Relaxed structures: ZnTe

Shear strain was applied to ZnTe between [001] and [110]. The strain is the decrease of the right angle between them, in hundredths of a radian. Only the atoms relaxed in the strained cells.

ZnTe (F-43m), relaxed in PBEsol+U (our DFT code):
{"group": "F-43m", "cell": {"a": 6.079}, "sites": [["Te", "4d", 0.25, 0.25, 0.75], ["Zn", "4a", 0, 0, 0]]}

ZnTe (F-43m), relaxed in optB88-vdW (SIESTA):
{"group": "F-43m", "cell": {"a": 6.241}, "sites": [["Te", "4b", 0, 0, 0.5], ["Zn", "4c", 0.25, 0.25, 0.25]]}

ZnTe (F-43m), +1.5% shear strain between [001] and [110], relaxed in PBEsol+U (our DFT code):
{"group": "Cm", "cell": {"a": 7.392, "b": 4.298, "c": 4.298, "beta": 124.69}, "sites": [["Te", "2a", 0.2505, 0, 0.7484], ["Zn", "2a", 0.0004, 0, 0.0019]]}

ZnTe (F-43m), +1.5% shear strain between [001] and [110], relaxed in r2SCAN+D3(BJ)-ATM (our DFT code):
{"group": "Cm", "cell": {"a": 7.4, "b": 4.303, "c": 4.303, "beta": 124.69}, "sites": [["Te", "2a", 0.2505, 0, 0.7484], ["Zn", "2a", 0.0004, 0, 0.0019]]}

ZnTe (F-43m), +1.5% shear strain between [001] and [110], relaxed in optB88-vdW (SIESTA):
{"group": "Cm", "cell": {"a": 7.59, "b": 4.413, "c": 4.413, "beta": 124.69}, "sites": [["Te", "2a", 0.2505, 0, 0.7485], ["Zn", "2a", 0.0004, 0, 0.0018]]}

ZnTe (F-43m), +3% shear strain between [001] and [110], relaxed in PBEsol+U (our DFT code):
{"group": "Cm", "cell": {"a": 7.339, "b": 4.298, "c": 4.299, "beta": 124.11}, "sites": [["Te", "2a", 0.2505, 0, 0.7467], ["Zn", "2a", 0.0004, 0, 0.0036]]}

ZnTe (F-43m), +3% shear strain between [001] and [110], relaxed in r2SCAN+D3(BJ)-ATM (our DFT code):
{"group": "Cm", "cell": {"a": 7.347, "b": 4.303, "c": 4.303, "beta": 124.11}, "sites": [["Te", "2a", 0.4167, 0, 0.2533], ["Zn", "2a", 0.1669, 0.5, 0.9964]]}

ZnTe (F-43m), +3% shear strain between [001] and [110], relaxed in optB88-vdW (SIESTA):
{"group": "Cm", "cell": {"a": 7.536, "b": 4.413, "c": 4.414, "beta": 124.11}, "sites": [["Te", "2a", 0.4167, 0, 0.2532], ["Zn", "2a", 0.1669, 0.5, 0.9965]]}

ZnTe (F-43m), +4.5% shear strain between [001] and [110], relaxed in PBEsol+U (our DFT code):
{"group": "Cm", "cell": {"a": 7.287, "b": 4.298, "c": 4.299, "beta": 123.54}, "sites": [["Te", "2a", 0.2507, 0, 0.745], ["Zn", "2a", 0.0002, 0, 0.0053]]}

ZnTe (F-43m), +4.5% shear strain between [001] and [110], relaxed in r2SCAN+D3(BJ)-ATM (our DFT code):
{"group": "Cm", "cell": {"a": 7.295, "b": 4.303, "c": 4.304, "beta": 123.54}, "sites": [["Te", "2a", 0.4166, 0, 0.255], ["Zn", "2a", 0.167, 0.5, 0.9947]]}

ZnTe (F-43m), +4.5% shear strain between [001] and [110], relaxed in optB88-vdW (SIESTA):
{"group": "Cm", "cell": {"a": 7.482, "b": 4.413, "c": 4.414, "beta": 123.54}, "sites": [["Te", "2a", 0.4166, 0, 0.2548], ["Zn", "2a", 0.1671, 0.5, 0.9949]]}
